Crystal record: Hf2Zr2C (P4mm)

Hf2Zr2C was derived from Zr4N (Pm-3m) by replacing N by C, then making a 2 + 2 superlattice of Zr and Hf (001) planes.

We optimised the atoms and lattice with plane-wave r2SCAN in VASP, keeping the symmetry. For comparison we relaxed it with PBEsol (VASP), the machine-learned potential PET-OMAD-S and BEEF-vdW (VASP).

Computing times, on virtual CPUs of a shared Intel Xeon server
Method | k-points | One run
r2SCAN (VASP) | 8×8×4 | 3 min on 4 CPUs
PBEsol (VASP) | 8×8×4 | 2.8 min on 2 CPUs
BEEF-vdW (VASP) | 8×8×4 | 3.2 min on 4 CPUs
PET-OMAD-S | n/a | under 1 s on 1 CPU
One run is the wall time to compute the 10-atom cell from scratch, at fixed geometry with those k-points, plus any analysis of its bands, orbitals and charges, which differs between methods.

The formation energy's elemental references include diamond-cubic C. BEEF-vdW is a GGA with nonlocal correlation for dispersion forces, fitted with surface chemistry in mind. The density of states is a broadened average over interpolated bands, and can be 20% or more from the value at the Fermi level itself.

data_Hf2Zr2C
_symmetry_space_group_name_H-M 'P4mm'
_symmetry_Int_Tables_number 99
_cell_length_a 4.586
_cell_length_b 4.586
_cell_length_c 9.186
_cell_angle_alpha 90
_cell_angle_beta 90
_cell_angle_gamma 90
loop_
_atom_site_label
_atom_site_fract_x
_atom_site_fract_y
_atom_site_fract_z
C1 0.5 0.5 0.2471
C2 0.5 0.5 0.753
Hf1 0 0 0.0025
Zr1 0 0 0.4974
Hf2 0 0.5 0.2459
Zr2 0 0.5 0.7542
Hf3 0.5 0.5 0.0011
Zr3 0.5 0.5 0.4987

Formation energy (eV/atom): r2SCAN gives −0.324, PBEsol gives −0.282, PET-OMAD-S gives −0.323, BEEF-vdW gives −0.271
Volume per atom (Å³): r2SCAN gives 19.32, PBEsol gives 18.77, PET-OMAD-S gives 18.73, BEEF-vdW gives 19.40
Bulk modulus (GPa): PET-OMAD-S gives 128
Density of states within 0.4 eV of E_F (states/eV per atom): r2SCAN gives 1.09, PBEsol gives 1.11, BEEF-vdW gives 1.16

It has no band gap in r2SCAN, and the states at the Fermi level are mainly Zr d and Hf d.

At 0 K, PET-OMAD-S finds no imaginary vibration in a supercell of 40 atoms.